Cd6B2C3O3 (Pmm2)

The starting structure is that of Ca3BN3 (P4/mmm), with N replaced by equal parts of C and O and Ca replaced by Cd in one ordered arrangement.

Structure relaxed by PBE in the program GPAW. Relaxed separately: the machine-learned potential MACE-MPA-0.

Computing times, on virtual CPUs of a shared server
Method | k-points | One run
PBE (GPAW) | 10×5×4 | 3.5 min on 8 CPUs
r2SCAN (VASP) | 10×5×4 | not given
MACE-MPA-0 | n/a | under 1 s on 1 CPU
One run is the wall time to compute the 14-atom cell from scratch, at fixed geometry with those k-points, plus any analysis of its bands, orbitals and charges, which differs between methods.

A machine-learned potential finds that this structure, once disturbed, distorts and gains at least 38 meV per atom. The density of states is a broadened average over interpolated bands, and can be 20% or more from the value at the Fermi level itself. The formation energy's elemental references include diamond-cubic C.

{"space_group": "Pmm2 (No. 25)", "abc_angstrom": [3.3, 7.012, 9.1], "angles": [90, 90, 90], "sites": [["B", "2g", 0, 0.2236, 0.5279], ["C", "2g", 0, 0.252, 0.685], ["C", "1c", 0.5, 0, 0.0108], ["O", "2g", 0, 0.1984, 0.3875], ["O", "1d", 0.5, 0.5, 0.9646], ["Cd", "2g", 0, 0.2458, 0.9602], ["Cd", "1c", 0.5, 0, 0.2528], ["Cd", "1c", 0.5, 0, 0.7263], ["Cd", "1d", 0.5, 0.5, 0.2229], ["Cd", "1d", 0.5, 0.5, 0.7012]]}

At 0 K, MACE-MPA-0 finds it unstable, with imaginary vibration at the zone centre (down to 91i cm⁻¹). In PBE it is unstable against its elements.

Property | PBE | MACE-MPA-0
Formation energy (eV/atom) | 0.055 | 0.010
Volume per atom (Å³) | 15.04 | 14.95
Density of states within 0.4 eV of E_F (states/eV per atom) | 0.19 | n/a

It has no band gap in PBE.